Relaxed structures: Ru2Co2NiSi10

Biaxial strain was applied to Ru2Co2NiSi10 in the (0001) plane. Positive strain is tensile. The atoms and the rest of the lattice relaxed, so that the only stress is the imposed one.

Ru2Co2NiSi10 (R3m), unstable to distortion according to a learned potential, relaxed in r2SCAN (VASP):
{"group": "R3m", "cell": {"a": 3.773, "c": 49.251}, "sites": [["Co", "3a", 0, 0, 0.3997], ["Co", "3a", 0, 0, 0.7956], ["Ni", "3a", 0, 0, 0.0044], ["Ru", "3a", 0, 0, 0.1968], ["Ru", "3a", 0, 0, 0.6039], ["Si", "3a", 0, 0, 0.0521], ["Si", "3a", 0, 0, 0.1456], ["Si", "3a", 0, 0, 0.2468], ["Si", "3a", 0, 0, 0.3539], ["Si", "3a", 0, 0, 0.4467], ["Si", "3a", 0, 0, 0.5533], ["Si", "3a", 0, 0, 0.6538], ["Si", "3a", 0, 0, 0.7492], ["Si", "3a", 0, 0, 0.8412], ["Si", "3a", 0, 0, 0.9572]]}

Ru2Co2NiSi10 (R3m), unstable to distortion according to a learned potential, relaxed in PBEsol (VASP):
{"group": "R3m", "cell": {"a": 3.776, "c": 49.078}, "sites": [["Co", "3a", 0, 0, 0.2043], ["Co", "3a", 0, 0, 0.6002], ["Ni", "3a", 0, 0, 0.9957], ["Ru", "3a", 0, 0, 0.3963], ["Ru", "3a", 0, 0, 0.8031], ["Si", "3a", 0, 0, 0.0432], ["Si", "3a", 0, 0, 0.1584], ["Si", "3a", 0, 0, 0.2508], ["Si", "3a", 0, 0, 0.3463], ["Si", "3a", 0, 0, 0.4471], ["Si", "3a", 0, 0, 0.5531], ["Si", "3a", 0, 0, 0.6462], ["Si", "3a", 0, 0, 0.7529], ["Si", "3a", 0, 0, 0.8544], ["Si", "3a", 0, 0, 0.9478]]}

Ru2Co2NiSi10 (R3m), +1% biaxial strain in the (0001) plane, relaxed in r2SCAN (VASP):
{"group": "R3m", "cell": {"a": 3.811, "c": 48.883}, "sites": [["Co", "3a", 0, 0, 0.3997], ["Co", "3a", 0, 0, 0.7956], ["Ni", "3a", 0, 0, 0.0043], ["Ru", "3a", 0, 0, 0.1968], ["Ru", "3a", 0, 0, 0.6039], ["Si", "3a", 0, 0, 0.0524], ["Si", "3a", 0, 0, 0.1455], ["Si", "3a", 0, 0, 0.247], ["Si", "3a", 0, 0, 0.3535], ["Si", "3a", 0, 0, 0.4471], ["Si", "3a", 0, 0, 0.553], ["Si", "3a", 0, 0, 0.6539], ["Si", "3a", 0, 0, 0.7489], ["Si", "3a", 0, 0, 0.8416], ["Si", "3a", 0, 0, 0.9567]]}

Ru2Co2NiSi10 (R3m), +1% biaxial strain in the (0001) plane, relaxed in PBEsol (VASP):
{"group": "R3m", "cell": {"a": 3.813, "c": 48.697}, "sites": [["Co", "3a", 0, 0, 0.3998], ["Co", "3a", 0, 0, 0.7957], ["Ni", "3a", 0, 0, 0.0043], ["Ru", "3a", 0, 0, 0.1969], ["Ru", "3a", 0, 0, 0.6037], ["Si", "3a", 0, 0, 0.0524], ["Si", "3a", 0, 0, 0.1455], ["Si", "3a", 0, 0, 0.2474], ["Si", "3a", 0, 0, 0.3534], ["Si", "3a", 0, 0, 0.4473], ["Si", "3a", 0, 0, 0.5526], ["Si", "3a", 0, 0, 0.6538], ["Si", "3a", 0, 0, 0.7489], ["Si", "3a", 0, 0, 0.8421], ["Si", "3a", 0, 0, 0.9562]]}

Ru2Co2NiSi10 (R3m), +2% biaxial strain in the (0001) plane, relaxed in r2SCAN (VASP):
{"group": "R3m", "cell": {"a": 3.849, "c": 48.441}, "sites": [["Co", "3a", 0, 0, 0.3997], ["Co", "3a", 0, 0, 0.7958], ["Ni", "3a", 0, 0, 0.0042], ["Ru", "3a", 0, 0, 0.1968], ["Ru", "3a", 0, 0, 0.6038], ["Si", "3a", 0, 0, 0.0527], ["Si", "3a", 0, 0, 0.1453], ["Si", "3a", 0, 0, 0.2474], ["Si", "3a", 0, 0, 0.3531], ["Si", "3a", 0, 0, 0.4475], ["Si", "3a", 0, 0, 0.5527], ["Si", "3a", 0, 0, 0.654], ["Si", "3a", 0, 0, 0.7487], ["Si", "3a", 0, 0, 0.8422], ["Si", "3a", 0, 0, 0.956]]}

Ru2Co2NiSi10 (R3m), +2% biaxial strain in the (0001) plane, relaxed in PBEsol (VASP):
{"group": "R3m", "cell": {"a": 3.851, "c": 48.213}, "sites": [["Co", "3a", 0, 0, 0.204], ["Co", "3a", 0, 0, 0.6002], ["Ni", "3a", 0, 0, 0.9959], ["Ru", "3a", 0, 0, 0.3964], ["Ru", "3a", 0, 0, 0.8032], ["Si", "3a", 0, 0, 0.0445], ["Si", "3a", 0, 0, 0.1572], ["Si", "3a", 0, 0, 0.2513], ["Si", "3a", 0, 0, 0.3461], ["Si", "3a", 0, 0, 0.4477], ["Si", "3a", 0, 0, 0.5522], ["Si", "3a", 0, 0, 0.647], ["Si", "3a", 0, 0, 0.7523], ["Si", "3a", 0, 0, 0.8547], ["Si", "3a", 0, 0, 0.9473]]}

Ru2Co2NiSi10 (R3m), +3% biaxial strain in the (0001) plane, relaxed in r2SCAN (VASP):
{"group": "R3m", "cell": {"a": 3.887, "c": 47.948}, "sites": [["Co", "3a", 0, 0, 0.204], ["Co", "3a", 0, 0, 0.6002], ["Ni", "3a", 0, 0, 0.996], ["Ru", "3a", 0, 0, 0.3964], ["Ru", "3a", 0, 0, 0.8032], ["Si", "3a", 0, 0, 0.0449], ["Si", "3a", 0, 0, 0.1569], ["Si", "3a", 0, 0, 0.2515], ["Si", "3a", 0, 0, 0.3459], ["Si", "3a", 0, 0, 0.4477], ["Si", "3a", 0, 0, 0.5519], ["Si", "3a", 0, 0, 0.6473], ["Si", "3a", 0, 0, 0.7522], ["Si", "3a", 0, 0, 0.8549], ["Si", "3a", 0, 0, 0.947]]}

Ru2Co2NiSi10 (R3m), +3% biaxial strain in the (0001) plane, relaxed in PBEsol (VASP):
{"group": "R3m", "cell": {"a": 3.889, "c": 47.687}, "sites": [["Co", "3a", 0, 0, 0.2037], ["Co", "3a", 0, 0, 0.6001], ["Ni", "3a", 0, 0, 0.9961], ["Ru", "3a", 0, 0, 0.3967], ["Ru", "3a", 0, 0, 0.8031], ["Si", "3a", 0, 0, 0.0455], ["Si", "3a", 0, 0, 0.1562], ["Si", "3a", 0, 0, 0.2515], ["Si", "3a", 0, 0, 0.3459], ["Si", "3a", 0, 0, 0.4483], ["Si", "3a", 0, 0, 0.5516], ["Si", "3a", 0, 0, 0.6475], ["Si", "3a", 0, 0, 0.7518], ["Si", "3a", 0, 0, 0.8549], ["Si", "3a", 0, 0, 0.947]]}

Ru2Co2NiSi10 (R3m), +3% biaxial strain in the (0001) plane, other dimensions held, relaxed in r2SCAN (VASP):
{"group": "R3m", "cell": {"a": 3.887, "c": 49.249}, "sites": [["Co", "3a", 0, 0, 0.2043], ["Co", "3a", 0, 0, 0.6003], ["Ni", "3a", 0, 0, 0.9957], ["Ru", "3a", 0, 0, 0.396], ["Ru", "3a", 0, 0, 0.8032], ["Si", "3a", 0, 0, 0.0439], ["Si", "3a", 0, 0, 0.158], ["Si", "3a", 0, 0, 0.2512], ["Si", "3a", 0, 0, 0.3461], ["Si", "3a", 0, 0, 0.4471], ["Si", "3a", 0, 0, 0.5526], ["Si", "3a", 0, 0, 0.6467], ["Si", "3a", 0, 0, 0.753], ["Si", "3a", 0, 0, 0.8545], ["Si", "3a", 0, 0, 0.9474]]}

Ru2Co2NiSi10 (R3m), +3% biaxial strain in the (0001) plane, other dimensions held, relaxed in PBEsol (VASP):
{"group": "R3m", "cell": {"a": 3.889, "c": 49.078}, "sites": [["Co", "3a", 0, 0, 0.2041], ["Co", "3a", 0, 0, 0.6002], ["Ni", "3a", 0, 0, 0.9958], ["Ru", "3a", 0, 0, 0.3963], ["Ru", "3a", 0, 0, 0.8032], ["Si", "3a", 0, 0, 0.0445], ["Si", "3a", 0, 0, 0.1574], ["Si", "3a", 0, 0, 0.2511], ["Si", "3a", 0, 0, 0.3463], ["Si", "3a", 0, 0, 0.4476], ["Si", "3a", 0, 0, 0.5524], ["Si", "3a", 0, 0, 0.6468], ["Si", "3a", 0, 0, 0.7525], ["Si", "3a", 0, 0, 0.8545], ["Si", "3a", 0, 0, 0.9473]]}
